Relaxed structures: ScInAlN3

In ScInAlN3, every Sc atom was replaced by Ga or Y. Each began in the structure of ScInAlN3, and the atoms and the lattice relaxed within its symmetry.

GaInAlN3 (P4mm), held on the lattice of ScInAlN3, relaxed in PBEsol (VASP):
{"group": "P4mm", "cell": {"a": 3.142, "c": 13.231}, "sites": [["Al", "1a", 0, 0, 0.3372], ["Al", "1a", 0, 0, 0.9928], ["Ga", "1a", 0, 0, 0.6878], ["Ga", "1b", 0.5, 0.5, 0.8394], ["In", "1b", 0.5, 0.5, 0.1609], ["In", "1b", 0.5, 0.5, 0.5057], ["N", "1a", 0, 0, 0.1495], ["N", "1a", 0, 0, 0.4912], ["N", "1a", 0, 0, 0.8376], ["N", "1b", 0.5, 0.5, 0.33], ["N", "1b", 0.5, 0.5, 0.681], ["N", "1b", 0.5, 0.5, 0.987]]}
